Relaxed structures: Ir5CoAl4

Biaxial strain was applied to Ir5CoAl4 in the (001) plane. Positive strain is tensile. The atoms and the rest of the lattice relaxed, so that the only stress is the imposed one.

Ir5CoAl4 (P4/mmm), spin-polarized, relaxed in LDA (GPAW):
{"group": "P4/mmm", "cell": {"a": 2.951, "c": 14.873}, "sites": [["Al", "2g", 0, 0, 0.196], ["Al", "2g", 0, 0, 0.3989], ["Co", "1a", 0, 0, 0], ["Ir", "1d", 0.5, 0.5, 0.5], ["Ir", "2h", 0.5, 0.5, 0.1003], ["Ir", "2h", 0.5, 0.5, 0.3002]]}

Ir5CoAl4 (P4/mmm), spin-polarized, relaxed in SOGGA11 (VASP):
{"group": "P4/mmm", "cell": {"a": 2.981, "c": 15.264}, "sites": [["Al", "2g", 0, 0, 0.1988], ["Al", "2g", 0, 0, 0.3999], ["Co", "1a", 0, 0, 0], ["Ir", "1d", 0.5, 0.5, 0.5], ["Ir", "2h", 0.5, 0.5, 0.1056], ["Ir", "2h", 0.5, 0.5, 0.3027]]}

Ir5CoAl4 (P4/mmm), -1% biaxial strain in the (001) plane, spin-polarized, relaxed in PBEsol (VASP):
{"group": "P4/mmm", "cell": {"a": 2.941, "c": 15.182}, "sites": [["Al", "2g", 0, 0, 0.1977], ["Al", "2g", 0, 0, 0.3994], ["Co", "1a", 0, 0, 0], ["Ir", "1d", 0.5, 0.5, 0.5], ["Ir", "2h", 0.5, 0.5, 0.1023], ["Ir", "2h", 0.5, 0.5, 0.3012]]}

Ir5CoAl4 (P4/mmm), -0.5% biaxial strain in the (001) plane, spin-polarized, relaxed in PBEsol (VASP):
{"group": "P4/mmm", "cell": {"a": 2.956, "c": 15.077}, "sites": [["Al", "2g", 0, 0, 0.197], ["Al", "2g", 0, 0, 0.3992], ["Co", "1a", 0, 0, 0], ["Ir", "1d", 0.5, 0.5, 0.5], ["Ir", "2h", 0.5, 0.5, 0.1016], ["Ir", "2h", 0.5, 0.5, 0.3008]]}

Ir5CoAl4 (P4/mmm), +0.5% biaxial strain in the (001) plane, spin-polarized, relaxed in PBEsol (VASP):
{"group": "P4/mmm", "cell": {"a": 2.986, "c": 14.894}, "sites": [["Al", "2g", 0, 0, 0.1957], ["Al", "2g", 0, 0, 0.3988], ["Co", "1a", 0, 0, 0], ["Ir", "1d", 0.5, 0.5, 0.5], ["Ir", "2h", 0.5, 0.5, 0.1001], ["Ir", "2h", 0.5, 0.5, 0.3001]]}

Ir5CoAl4 (P4/mmm), +1% biaxial strain in the (001) plane, spin-polarized, relaxed in PBEsol (VASP):
{"group": "P4/mmm", "cell": {"a": 3.001, "c": 14.816}, "sites": [["Al", "2g", 0, 0, 0.1951], ["Al", "2g", 0, 0, 0.3986], ["Co", "1a", 0, 0, 0], ["Ir", "1d", 0.5, 0.5, 0.5], ["Ir", "2h", 0.5, 0.5, 0.0995], ["Ir", "2h", 0.5, 0.5, 0.2998]]}

Ir5CoAl4 (P4/mmm), +1% biaxial strain in the (001) plane, spin-polarized, relaxed in LDA (GPAW):
{"group": "P4/mmm", "cell": {"a": 2.981, "c": 14.703}, "sites": [["Al", "2g", 0, 0, 0.1947], ["Al", "2g", 0, 0, 0.3985], ["Co", "1a", 0, 0, 0], ["Ir", "1d", 0.5, 0.5, 0.5], ["Ir", "2h", 0.5, 0.5, 0.099], ["Ir", "2h", 0.5, 0.5, 0.2996]]}

Ir5CoAl4 (P4/mmm), +1% biaxial strain in the (001) plane, spin-polarized, relaxed in SOGGA11 (VASP):
{"group": "P4/mmm", "cell": {"a": 3.011, "c": 15.081}, "sites": [["Al", "2g", 0, 0, 0.1976], ["Al", "2g", 0, 0, 0.3995], ["Co", "1a", 0, 0, 0], ["Ir", "1d", 0.5, 0.5, 0.5], ["Ir", "2h", 0.5, 0.5, 0.1042], ["Ir", "2h", 0.5, 0.5, 0.302]]}

Ir5CoAl4 (P4/mmm), +1% biaxial strain in the (001) plane, other dimensions held, spin-polarized, relaxed in PBEsol (VASP):
{"group": "P4/mmm", "cell": {"a": 3.001, "c": 14.98}, "sites": [["Al", "2g", 0, 0, 0.1957], ["Al", "2g", 0, 0, 0.3988], ["Co", "1a", 0, 0, 0], ["Ir", "1d", 0.5, 0.5, 0.5], ["Ir", "2h", 0.5, 0.5, 0.1003], ["Ir", "2h", 0.5, 0.5, 0.3002]]}
